Sc6Zn7 (R-3m)

This crystal was built from Hf6Zn7 (R-3m) by replacing Hf by Sc.

How was it computed?
We optimised the atoms and lattice with plane-wave r2SCAN in our DFT code, keeping the symmetry. For comparison we relaxed it with the hybrid HSE06 (our DFT code), PBEsol (our DFT code) and the machine-learned potential MACE-MPA-0.

Computing times, on virtual CPUs of a shared AMD EPYC server
Method | k-points | One run
r2SCAN (our DFT code) | 7×7×7 | 2.1 min on 1 CPU
PBEsol (our DFT code) | 7×7×7 | 89 s on 1 CPU
r2SCAN (our DFT code, second run) | 7×7×7 | 78 s on 1 CPU
TASK (VASP) | 7×7×7 | not given
HSE06 (our DFT code) | 7×7×7 | 52 s on 16 CPUs
MACE-MPA-0 | n/a | under 1 s on 1 CPU
One run is the wall time to compute the 13-atom cell from scratch, at fixed geometry with those k-points, plus any analysis of its bands, orbitals and charges, which differs between methods.

HSE06 tends to make a metal's bands too wide and its moments too large, so a GGA is often nearer to measurement. The density of states is a broadened average over interpolated bands, and can be 20% or more from the value at the Fermi level itself.

What does the calculation predict?
Property | r2SCAN | HSE06 | PBEsol | MACE-MPA-0
Formation energy (eV/atom) | −0.298 | −0.265 | −0.273 | −0.262
Volume per atom (Å³) | 18.12 | 18.72 | 17.62 | 18.27
Bulk modulus (GPa) | 79 | n/a | 80 | 66
Density of states within 0.4 eV of E_F (states/eV per atom) | 0.96 | 0.74 | 1.08 | n/a
Shear modulus (GPa) | 36 | n/a | 34 | 31
Debye temperature from elasticity (K) | 334 | n/a | 323 | 313

It has no band gap in r2SCAN, and the states at the Fermi level are mainly Sc d. It has none in HSE06 either.

What is known of its stability?
At 0 K, PBEsol finds no imaginary vibration at the zone centre.

Where are the atoms?
The crystal is trigonal (R-3m). Its primitive cell in extended XYZ format, in Å:
13
Lattice="-2.6559 4.6001 0 2.6559 4.6001 0 -2.6559 -1.5334 -9.6394" pbc="T T T"
Zn 0 0 0
Zn -1.334 3.837 -7.487
Zn -1.322 3.83 -2.153
Zn -2.656 6.127 -7.487
Zn 0 1.54 -2.153
Zn -3.978 3.837 -7.487
Zn 1.322 3.83 -2.153
Sc 0 3.067 -4.811
Sc -2.656 4.6 -4.828
Sc -2.656 1.533 -9.307
Sc 0 6.133 -0.332
Sc -2.656 1.533 -6.292
Sc 0 6.133 -3.347